Relaxed structures: Co2NiSi6

Films of Co2NiSi6 with (001) faces were cut to different thicknesses. Each has the bulk's composition, and bare surfaces. Indices refer to the conventional cell of the ordered crystal (Immm). On the cubic axes of the simpler crystal in which Co and Ni aren't told apart, (001) is of the type {110}. The in-plane lattice was held at the bulk's, and all atoms relaxed.

Co2NiSi6 (Immm), relaxed in LDA (VASP):
{"group": "Immm", "cell": {"a": 3.748, "b": 5.3, "c": 11.231}, "sites": [["Co", "4i", 0, 0, 0.1663], ["Ni", "2c", 0, 0, 0.5], ["Si", "4g", 0, 0.2469, 0], ["Si", "8l", 0, 0.2521, 0.3315]]}

The (001) surface of Co2NiSi6 (Immm), 5.6 Å film, relaxed in LDA (VASP):
9
Lattice="5.301 0 0 0 3.7473 0 0 0 16.7861" pbc="T T F"
Si 1.35 0 6.525
Si 3.952 0 6.525
Co 2.651 1.874 6.558
Ni 0 0 8.393
Si 1.357 1.874 8.393
Si 3.944 1.874 8.393
Co 2.651 1.874 10.228
Si 1.35 0 10.261
Si 3.952 0 10.261

The (001) surface of Co2NiSi6 (Immm), 11.2 Å film, relaxed in LDA (VASP):
18
Lattice="5.301 0 0 0 3.7473 0 0 0 22.4021" pbc="T T F"
Si 1.28 0 6.481
Si 4.021 0 6.481
Co 2.651 1.874 6.527
Si 1.349 1.874 8.35
Si 3.952 1.874 8.35
Ni 0 0 8.441
Co 2.651 1.874 10.237
Si 1.337 0 10.299
Si 3.964 0 10.299
Si 1.313 1.874 12.103
Si 3.988 1.874 12.103
Co 0 0 12.165
Ni 2.651 1.874 13.962
Si 1.302 0 14.052
Si 3.999 0 14.052
Co 0 0 15.875
Si 1.37 1.874 15.921
Si 3.931 1.874 15.921

The (001) surface of Co2NiSi6 (Immm), 16.8 Å film, relaxed in LDA (VASP):
27
Lattice="5.301 0 0 0 3.7473 0 0 0 28.0181" pbc="T T F"
Si 1.283 0 6.49
Si 4.018 0 6.49
Co 2.651 1.874 6.528
Ni 0 0 8.44
Si 1.352 1.874 8.357
Si 3.949 1.874 8.357
Si 1.34 0 10.292
Si 3.961 0 10.292
Co 2.651 1.874 10.252
Si 1.315 1.874 12.108
Si 3.986 1.874 12.108
Co 0 0 12.158
Si 1.319 0 14.009
Si 3.983 0 14.009
Ni 2.651 1.874 14.009
Co 0 0 15.86
Si 1.315 1.874 15.91
Si 3.986 1.874 15.91
Si 1.34 0 17.726
Si 3.961 0 17.726
Co 2.651 1.874 17.766
Ni 0 0 19.578
Si 1.352 1.874 19.661
Si 3.949 1.874 19.661
Si 1.283 0 21.528
Si 4.018 0 21.528
Co 2.651 1.874 21.49

The (001) surface of Co2NiSi6 (Immm), 22.5 Å film, relaxed in LDA (VASP):
36
Lattice="5.301 0 0 0 3.7473 0 0 0 33.634" pbc="T T F"
Si 1.288 0 6.489
Si 4.013 0 6.489
Co 2.651 1.874 6.525
Ni 0 0 8.434
Si 1.353 1.874 8.354
Si 3.948 1.874 8.354
Co 2.651 1.874 10.25
Si 1.341 0 10.288
Si 3.96 0 10.288
Si 1.316 1.874 12.106
Si 3.985 1.874 12.106
Co 0 0 12.152
Si 1.312 0 14.01
Si 3.989 0 14.01
Ni 2.651 1.874 14.003
Co 0 0 15.875
Si 1.316 1.874 15.903
Si 3.985 1.874 15.903
Si 1.334 0 17.731
Si 3.967 0 17.731
Co 2.651 1.874 17.759
Ni 0 0 19.631
Si 1.339 1.874 19.624
Si 3.962 1.874 19.624
Si 1.334 0 21.528
Si 3.967 0 21.528
Co 2.651 1.874 21.482
Si 1.31 1.874 23.346
Si 3.991 1.874 23.346
Co 0 0 23.384
Ni 2.651 1.874 25.2
Si 1.298 0 25.28
Si 4.003 0 25.28
Co 0 0 27.109
Si 1.363 1.874 27.145
Si 3.938 1.874 27.145
